Relaxed structures: HgZnSn2Sb4

In HgZnSn2Sb4, every Sb atom was replaced by P, As or Bi. Each began in the structure of HgZnSn2Sb4, and the atoms and the lattice relaxed within its symmetry.

HgZnSn2Sb4 (I-4), relaxed in HSEsol (our DFT code):
{"group": "I-4", "cell": {"a": 6.357, "c": 12.695}, "sites": [["Hg", "2a", 0, 0, 0], ["Sb", "8g", 0.2362, 0.2594, 0.8712], ["Sn", "2b", 0, 0, 0.5], ["Sn", "2c", 0, 0.5, 0.25], ["Zn", "2d", 0, 0.5, 0.75]]}

HgZnSn2Sb4 (I-4), relaxed in LDA (CP2K):
{"group": "I-4", "cell": {"a": 6.329, "c": 12.633}, "sites": [["Hg", "2a", 0, 0, 0], ["Sb", "8g", 0.235, 0.2608, 0.8707], ["Sn", "2b", 0, 0, 0.5], ["Sn", "2c", 0, 0.5, 0.25], ["Zn", "2d", 0, 0.5, 0.75]]}

HgZnSn2P4 (I-4), relaxed in r2SCAN (our DFT code):
{"group": "I-4", "cell": {"a": 5.775, "c": 11.499}, "sites": [["Hg", "2a", 0, 0, 0], ["P", "8g", 0.2371, 0.7419, 0.6304], ["Sn", "2b", 0, 0, 0.5], ["Sn", "2c", 0, 0.5, 0.25], ["Zn", "2d", 0, 0.5, 0.75]]}

HgZnSn2P4 (I-4), relaxed in PBEsol (our DFT code):
{"group": "I-4", "cell": {"a": 5.743, "c": 11.454}, "sites": [["Hg", "2a", 0, 0, 0], ["P", "8g", 0.2374, 0.7389, 0.6303], ["Sn", "2b", 0, 0, 0.5], ["Sn", "2c", 0, 0.5, 0.25], ["Zn", "2d", 0, 0.5, 0.75]]}

HgZnSn2P4 (I-4), relaxed in HSE06 (our DFT code):
{"group": "I-4", "cell": {"a": 5.784, "c": 11.491}, "sites": [["Hg", "2a", 0, 0, 0], ["P", "8g", 0.2388, 0.7445, 0.6298], ["Sn", "2b", 0, 0, 0.5], ["Sn", "2c", 0, 0.5, 0.25], ["Zn", "2d", 0, 0.5, 0.75]]}

HgZnSn2P4 (I-4), relaxed in HSEsol (our DFT code):
{"group": "I-4", "cell": {"a": 5.728, "c": 11.392}, "sites": [["Hg", "2a", 0, 0, 0], ["P", "8g", 0.2385, 0.7428, 0.6298], ["Sn", "2b", 0, 0, 0.5], ["Sn", "2c", 0, 0.5, 0.25], ["Zn", "2d", 0, 0.5, 0.75]]}

HgZnSn2As4 (I-4), relaxed in PBEsol (our DFT code):
{"group": "I-4", "cell": {"a": 5.967, "c": 11.913}, "sites": [["As", "8g", 0.2373, 0.2622, 0.8699], ["Hg", "2a", 0, 0, 0], ["Sn", "2b", 0, 0, 0.5], ["Sn", "2c", 0, 0.5, 0.25], ["Zn", "2d", 0, 0.5, 0.75]]}

HgZnSn2As4 (I-4), relaxed in HSE06 (our DFT code):
{"group": "I-4", "cell": {"a": 6.007, "c": 11.943}, "sites": [["As", "8g", 0.239, 0.7424, 0.6296], ["Hg", "2a", 0, 0, 0], ["Sn", "2b", 0, 0, 0.5], ["Sn", "2c", 0, 0.5, 0.25], ["Zn", "2d", 0, 0.5, 0.75]]}

HgZnSn2As4 (I-4), relaxed in HSEsol (our DFT code):
{"group": "I-4", "cell": {"a": 5.941, "c": 11.823}, "sites": [["As", "8g", 0.2388, 0.7409, 0.6297], ["Hg", "2a", 0, 0, 0], ["Sn", "2b", 0, 0, 0.5], ["Sn", "2c", 0, 0.5, 0.25], ["Zn", "2d", 0, 0.5, 0.75]]}

HgZnSn2Bi4 (I-4), relaxed in PBEsol (our DFT code):
{"group": "I-4", "cell": {"a": 6.593, "c": 13.215}, "sites": [["Bi", "8g", 0.2326, 0.2604, 0.8708], ["Hg", "2a", 0, 0, 0], ["Sn", "2b", 0, 0, 0.5], ["Sn", "2c", 0, 0.5, 0.25], ["Zn", "2d", 0, 0.5, 0.75]]}

HgZnSn2Bi4 (I-4), relaxed in HSE06 (our DFT code):
{"group": "I-4", "cell": {"a": 6.637, "c": 13.27}, "sites": [["Bi", "8g", 0.2368, 0.2591, 0.8713], ["Hg", "2a", 0, 0, 0], ["Sn", "2b", 0, 0, 0.5], ["Sn", "2c", 0, 0.5, 0.25], ["Zn", "2d", 0, 0.5, 0.75]]}

HgZnSn2Bi4 (I-4), relaxed in HSEsol (our DFT code):
{"group": "I-4", "cell": {"a": 6.553, "c": 13.115}, "sites": [["Bi", "8g", 0.2353, 0.2594, 0.8712], ["Hg", "2a", 0, 0, 0], ["Sn", "2b", 0, 0, 0.5], ["Sn", "2c", 0, 0.5, 0.25], ["Zn", "2d", 0, 0.5, 0.75]]}

HgZnSn2Bi4 (I-4), relaxed in LDA (CP2K):
{"group": "I-4", "cell": {"a": 6.513, "c": 13.025}, "sites": [["Bi", "8g", 0.2344, 0.2608, 0.8707], ["Hg", "2a", 0, 0, 0], ["Sn", "2b", 0, 0, 0.5], ["Sn", "2c", 0, 0.5, 0.25], ["Zn", "2d", 0, 0.5, 0.75]]}

HgZnSn2As4 (I-4), held on the lattice of HgZnSn2Sb4, relaxed in r2SCAN (our DFT code):
{"group": "I-4", "cell": {"a": 6.429, "c": 12.853}, "sites": [["As", "8g", 0.2397, 0.7473, 0.6292], ["Hg", "2a", 0, 0, 0], ["Sn", "2b", 0, 0, 0.5], ["Sn", "2c", 0, 0.5, 0.25], ["Zn", "2d", 0, 0.5, 0.75]]}

HgZnSn2As4 (I-4), held on the lattice of HgZnSn2Sb4, relaxed in PBEsol (our DFT code):
{"group": "I-4", "cell": {"a": 6.387, "c": 12.791}, "sites": [["As", "8g", 0.2404, 0.7439, 0.6289], ["Hg", "2a", 0, 0, 0], ["Sn", "2b", 0, 0, 0.5], ["Sn", "2c", 0, 0.5, 0.25], ["Zn", "2d", 0, 0.5, 0.75]]}

HgZnSn2As4 (I-4), held on the lattice of HgZnSn2Sb4, relaxed in HSE06 (our DFT code):
{"group": "I-4", "cell": {"a": 6.433, "c": 12.838}, "sites": [["As", "8g", 0.2417, 0.7502, 0.6284], ["Hg", "2a", 0, 0, 0], ["Sn", "2b", 0, 0, 0.5], ["Sn", "2c", 0, 0.5, 0.25], ["Zn", "2d", 0, 0.5, 0.75]]}

HgZnSn2As4 (I-4), held on the lattice of HgZnSn2Sb4, relaxed in HSEsol (our DFT code):
{"group": "I-4", "cell": {"a": 6.358, "c": 12.695}, "sites": [["As", "8g", 0.2417, 0.7481, 0.6284], ["Hg", "2a", 0, 0, 0], ["Sn", "2b", 0, 0, 0.5], ["Sn", "2c", 0, 0.5, 0.25], ["Zn", "2d", 0, 0.5, 0.75]]}
